Relaxed structures: MgCd5S4Te2

One point defect at a time was put into MgCd5S4Te2: S vacancy (site 2 of 4); Cd vacancy (site 3 of 5); Te interstitial. The perfect cell has 36 atoms. Its lattice was held, and the atoms relaxed.

MgCd5S4Te2 (Cm), relaxed in r2SCAN:
{"group": "Cm", "cell": {"a": 15.88, "b": 4.307, "c": 10.192, "beta": 105.45}, "sites": [["Cd", "2a", 0.0555, 0, 0.5823], ["Cd", "2a", 0.1276, 0, 0.2259], ["Cd", "2a", 0.2289, 0.5, 0.9549], ["Cd", "2a", 0.2773, 0.5, 0.5621], ["Cd", "2a", 0.3842, 0, 0.2943], ["Mg", "2a", 0.4249, 0, 0.8763], ["S", "2a", 0.1889, 0, 0.4855], ["S", "2a", 0.2449, 0, 0.0981], ["S", "2a", 0.3457, 0.5, 0.8203], ["S", "2a", 0.3969, 0.5, 0.4332], ["Te", "2a", 0.0135, 0.5, 0.1525], ["Te", "2a", 0.0659, 0.5, 0.7606]]}

MgCd5S4Te2 (Cm), relaxed in PBEsol:
{"group": "Cm", "cell": {"a": 15.739, "b": 4.272, "c": 10.099, "beta": 105.4}, "sites": [["Cd", "2a", 0.0558, 0, 0.5828], ["Cd", "2a", 0.128, 0, 0.2256], ["Cd", "2a", 0.2287, 0.5, 0.9557], ["Cd", "2a", 0.2769, 0.5, 0.561], ["Cd", "2a", 0.3849, 0, 0.295], ["Mg", "2a", 0.4239, 0, 0.8758], ["S", "2a", 0.1887, 0, 0.4849], ["S", "2a", 0.2456, 0, 0.0985], ["S", "2a", 0.344, 0.5, 0.819], ["S", "2a", 0.3973, 0.5, 0.4338], ["Te", "2a", 0.014, 0.5, 0.1528], ["Te", "2a", 0.0661, 0.5, 0.761]]}

A neutral S vacancy (site 2 of 4) in MgCd5S4Te2 (Cm), 36-atom cell, relaxed in r2SCAN:
35
Lattice="-2.696 0 9.8294 7.9399 -6.461 -0.015 7.9399 6.461 -0.015" pbc="T T T"
Cd 11.633 -0.289 -0.005
S 3.578 -0.137 0.99
S 11.563 2.127 1.047
Te 7.946 -4.06 1.534
Te 7.816 -0.024 1.487
Te 7.54 4.331 1.531
Cd 9.918 -1.903 2.02
Cd 1.285 0.022 2.184
Cd 9.293 2.226 2.241
Cd 4.855 4.513 2.565
Cd 5.424 -4.205 2.893
Cd 5.35 0.054 2.867
S 5.12 2.282 4.101
S 13.036 0.075 4.208
S 5.167 -2.069 4.286
S 9.698 -2.098 4.686
S 1.67 -0.006 4.747
S 9.588 2.177 4.793
Cd 2.914 2.166 5.409
Cd 2.89 -2.15 5.521
Cd 10.824 0.043 5.602
Cd 7.341 -2.052 5.669
Cd -0.729 -0.023 5.656
Cd 7.169 2.173 5.697
Te 6.859 -4.272 7.382
Te 6.898 4.325 7.474
Te 7.082 0.007 7.557
S 3.308 2.07 7.992
S 3.289 -2.193 8.07
S 11.1 -0.045 8.188
Mg 4.495 -0.07 8.586
Mg 4.348 4.289 8.623
Mg 4.345 -4.37 8.724
Cd 1.052 1.533 8.98
Cd 1.059 -2.298 9.368

A neutral S vacancy (site 2 of 4) in MgCd5S4Te2 (Cm), 36-atom cell, relaxed in PBEsol:
35
Lattice="-2.6679 0 9.74 7.8695 -6.4074 -0.0115 7.8695 6.4074 -0.0115" pbc="T T T"
Cd 11.523 -0.3 0.024
S 3.55 -0.144 0.99
S 11.47 2.106 1.047
Te 7.89 -4.003 1.535
Te 7.757 -0.028 1.472
Te 7.477 4.296 1.529
Cd 9.849 -1.875 2.009
Cd 1.272 0.03 2.157
Cd 9.217 2.207 2.223
Cd 4.826 4.485 2.557
Cd 5.315 0.056 2.843
Cd 5.386 -4.163 2.875
S 5.083 2.269 4.061
S 12.925 0.082 4.185
S 5.129 -2.046 4.256
S 9.618 -2.08 4.636
S 1.656 -0.005 4.695
S 9.503 2.156 4.749
Cd 2.891 2.145 5.35
Cd 2.861 -2.132 5.463
Cd 7.285 -2.031 5.625
Cd -0.714 -0.013 5.614
Cd 10.726 0.043 5.557
Cd 7.109 2.158 5.65
Te 6.794 -4.228 7.32
Te 6.843 4.292 7.41
Te 7.043 0.011 7.498
S 3.266 2.043 7.902
S 3.244 -2.187 7.985
S 10.967 -0.055 8.119
Mg 4.456 -0.08 8.493
Mg 4.3 4.245 8.543
Mg 4.291 -4.349 8.66
Cd 1.038 1.507 8.898
Cd 1.049 -2.281 9.289

A neutral Cd vacancy (site 3 of 5) in MgCd5S4Te2 (Cm), 36-atom cell, spin-polarized, relaxed in r2SCAN:
35
Lattice="-2.696 0 9.8294 7.9399 -6.461 -0.015 7.9399 6.461 -0.015" pbc="T T T"
S 11.454 -2.154 0.916
S 3.592 0.031 0.939
S 11.532 2.122 0.924
Te 7.835 -3.741 1.552
Te 7.835 -0.566 1.552
Te 7.789 4.307 1.564
Cd 1.403 0.185 2.221
Cd 9.343 1.969 2.206
Cd 5.324 -4.236 2.833
Cd 5.324 -0.072 2.833
Cd 5.163 4.307 2.789
S 13.095 0.037 4.154
S 5.155 2.116 4.169
S 5.125 -2.154 4.311
S 9.684 -2.154 4.747
S 9.611 2.096 4.745
S 1.671 0.058 4.76
Cd 2.828 -2.154 5.461
Cd 10.857 -0.069 5.523
Cd 2.917 2.223 5.538
Cd 7.363 -2.154 5.664
Cd -0.718 0.035 5.666
Cd 7.222 2.119 5.651
Te 6.89 4.307 7.421
Te 6.931 -4.301 7.486
Te 6.931 -0.006 7.486
S 3.179 -2.154 8.012
S 11.293 0.05 8.084
S 3.353 2.104 8.099
Mg 4.368 -4.217 8.659
Mg 4.368 -0.09 8.659
Mg 4.352 4.307 8.674
Cd 0.984 -2.154 9.396
Cd 9.061 -0.088 9.379
Cd 1.121 2.241 9.394

A neutral Cd vacancy (site 3 of 5) in MgCd5S4Te2 (Cm), 36-atom cell, spin-polarized, relaxed in PBEsol:
35
Lattice="-2.6679 0 9.74 7.8695 -6.4074 -0.0115 7.8695 6.4074 -0.0115" pbc="T T T"
S 11.309 -2.136 0.937
S 3.577 0.036 0.934
S 11.446 2.1 0.923
Te 7.801 -3.698 1.561
Te 7.801 -0.573 1.561
Te 7.725 4.272 1.557
Cd 1.401 0.184 2.201
Cd 9.271 1.952 2.19
Cd 5.303 -4.202 2.811
Cd 5.303 -0.069 2.811
Cd 5.129 4.272 2.756
S 12.982 0.032 4.122
S 5.113 2.104 4.133
S 5.092 -2.136 4.276
S 9.586 -2.136 4.652
S 1.659 0.057 4.716
S 9.528 2.079 4.705
Cd 2.811 -2.136 5.408
Cd 10.753 -0.076 5.464
Cd 2.884 2.212 5.475
Cd 7.305 -2.136 5.63
Cd -0.709 0.031 5.62
Cd 7.16 2.105 5.608
Te 6.873 -4.267 7.423
Te 6.873 -0.004 7.423
Te 6.836 4.272 7.362
S 3.133 -2.136 7.936
S 11.17 0.049 8
S 3.301 2.087 8.011
Mg 4.322 -4.183 8.601
Mg 4.322 -0.089 8.601
Mg 4.304 4.272 8.592
Cd 0.972 -2.136 9.32
Cd 8.974 -0.096 9.3
Cd 1.105 2.232 9.312

A neutral Te interstitial in MgCd5S4Te2 (Cm), 36-atom cell, relaxed in r2SCAN:
37
Lattice="-2.696 0 9.8294 7.9399 -6.461 -0.015 7.9399 6.461 -0.015" pbc="T T T"
Te 10.465 -2.654 0.603
S 12.609 -1.528 0.6
S 3.605 -0.205 1.014
S 11.517 2.275 0.993
Te 7.627 -4.387 1.512
Te 7.919 4.265 1.569
Te 7.644 0.005 1.655
Cd 1.439 0.037 2.271
Cd 9.381 2.063 2.293
Cd 8.886 -2.195 2.813
Cd 5.226 -4.267 2.925
Cd 5.204 0.012 2.971
Cd 5.491 4.291 2.954
S 12.983 -0.007 4.151
S 5.118 -2.146 4.335
S 5.005 2.192 4.252
S 1.652 -0.009 4.815
S 9.538 2.184 4.832
S 9.576 -2.134 5.16
Cd 2.857 -2.153 5.548
Cd 10.831 0.083 5.481
Cd -0.784 -0.203 5.6
Cd 2.843 2.107 5.637
Cd 7.122 2.196 5.723
Cd 7.134 -2.138 5.953
Te 6.869 -4.513 7.279
Te 6.866 0.092 7.536
Te 6.668 4.293 7.512
S 11.35 0.21 7.921
S 3.22 -2.11 8.085
S 3.269 2.076 8.146
Mg 4.463 -4.17 8.59
Mg 4.371 -0.035 8.754
Mg 3.971 4.388 8.863
Cd 9.121 0.493 9.098
Cd 1.003 1.634 9.153
Cd 0.906 -2.192 9.27

A neutral Te interstitial in MgCd5S4Te2 (Cm), 36-atom cell, relaxed in PBEsol:
37
Lattice="-2.6679 0 9.74 7.8695 -6.4074 -0.0115 7.8695 6.4074 -0.0115" pbc="T T T"
Te 10.267 -2.623 0.527
S 12.466 -1.563 0.557
S 3.583 -0.204 1.027
S 11.411 2.28 1.004
Te 7.576 -4.346 1.511
Te 7.815 4.232 1.54
Te 7.599 -0.032 1.675
Cd 1.422 0.017 2.243
Cd 9.277 2.054 2.265
Cd 8.876 -2.2 2.834
Cd 5.189 -4.2 2.904
Cd 5.397 4.255 2.903
Cd 5.175 0.018 2.963
S 12.861 0.004 4.092
S 4.956 2.181 4.222
S 5.087 -2.118 4.322
S 1.63 -0.022 4.76
S 9.444 2.174 4.781
S 9.518 -2.117 5.165
Cd 10.739 0.104 5.432
Cd 2.83 -2.138 5.492
Cd -0.788 -0.221 5.516
Cd 2.813 2.063 5.598
Cd 7.056 2.182 5.678
Cd 7.085 -2.115 5.926
Te 6.846 -4.499 7.2
Te 6.604 4.266 7.45
Te 6.84 0.104 7.492
S 11.265 0.226 7.849
S 3.171 -2.09 8.004
S 3.244 2.039 8.077
Mg 4.458 -4.109 8.509
Mg 4.351 -0.054 8.697
Mg 3.933 4.348 8.744
Cd 9.079 0.508 9.052
Cd 1.004 1.621 9.098
Cd 0.895 -2.162 9.187
